Computed properties of Ta2Nb2CN2 (Pmm2)

Ta2Nb2CN2 was built from Nb4CN2 (I-4m2; itself made from Nb4N3 by substitution) by making a 2 + 2 superlattice of Nb and Ta (001) planes.

Method
PBEsol: plane-wave DFT (VASP), gave the structure
PET-OMat-S: machine-learned potential, relaxed for itself

Computing times, on virtual CPUs of a shared server
Method | k-points | One run
PBEsol (VASP) | 7×7×4 | 4.3 min on 2 CPUs
PET-OMat-S | n/a | under 1 s on 1 CPU
One run is the wall time to compute the 14-atom cell from scratch, at fixed geometry with those k-points, plus any analysis of its bands, orbitals and charges, which differs between methods.

The density of states is a broadened average over interpolated bands, and can be 20% or more from the value at the Fermi level itself. The formation energy's elemental references include diamond-cubic C. A review of the runs doubts the density of states from PBEsol (VASP), as the k-mesh, or the interpolation on it, may be too coarse.

Structure
The crystal is orthorhombic, Pmm2 (No. 25), with a = 4.376 Å, b = 4.376 Å, c = 8.661 Å. Its sites are C 1b (0, 1/2, 0.751), 1c (1/2, 0, 0.250); N 1c (1/2, 0, 0.752), 1b (0, 1/2, 0.248), 1a (0, 0, 0.999), 1d (1/2, 1/2, 0.501); Ta 1b (0, 1/2, 0.999), 1d (1/2, 1/2, 0.749), 1a (0, 0, 0.749), 1c (1/2, 0, 0.003); Nb 1c (1/2, 0, 0.498), 1a (0, 0, 0.250), 1d (1/2, 1/2, 0.253), 1b (0, 1/2, 0.500).

Properties
Property | Method and value
Formation energy (eV/atom) | PBEsol gives −0.976, PET-OMat-S gives −0.844
Volume per atom (Å³) | PBEsol gives 11.85, PET-OMat-S gives 12.27
Bulk modulus (GPa) | PET-OMat-S gives 277
Density of states within 0.4 eV of E_F (states/eV per atom) | PBEsol gives 0.42

It has no band gap in PBEsol, and the states at the Fermi level are mainly Nb d and Ta d.

Stability
At 0 K, PET-OMat-S finds no imaginary vibration in a supercell of 56 atoms.